Relaxed structures: GeSe2

In GeSe2, every Se atom was replaced by O or S. Each began in the structure of GeSe2, and the atoms and the lattice relaxed within its symmetry.

GeO2 (I-42d), relaxed in PBEsol (VASP):
{"group": "I-42d", "cell": {"a": 5.078, "c": 7.498}, "sites": [["Ge", "4a", 0, 0, 0], ["O", "8d", 0.1508, 0.75, 0.125]]}

GeO2 (I-42d), relaxed in PBE (CP2K):
{"group": "I-42d", "cell": {"a": 5.13, "c": 7.547}, "sites": [["Ge", "4a", 0, 0, 0], ["O", "8d", 0.1525, 0.75, 0.125]]}

GeS2 (I-42d), relaxed in PBE (CP2K):
{"group": "I-42d", "cell": {"a": 5.719, "c": 9.195}, "sites": [["Ge", "4a", 0, 0, 0], ["S", "8d", 0.2301, 0.75, 0.125]]}

GeS2 (I-42d), held on the lattice of GeSe2, relaxed in PBEsol (VASP):
{"group": "I-42d", "cell": {"a": 5.793, "c": 9.607}, "sites": [["Ge", "4a", 0, 0, 0], ["S", "8d", 0.214, 0.75, 0.125]]}

GeS2 (I-42d), held on the lattice of GeSe2, relaxed in PBE (CP2K):
{"group": "I-42d", "cell": {"a": 6.036, "c": 9.726}, "sites": [["Ge", "4a", 0, 0, 0], ["S", "8d", 0.2013, 0.75, 0.125]]}
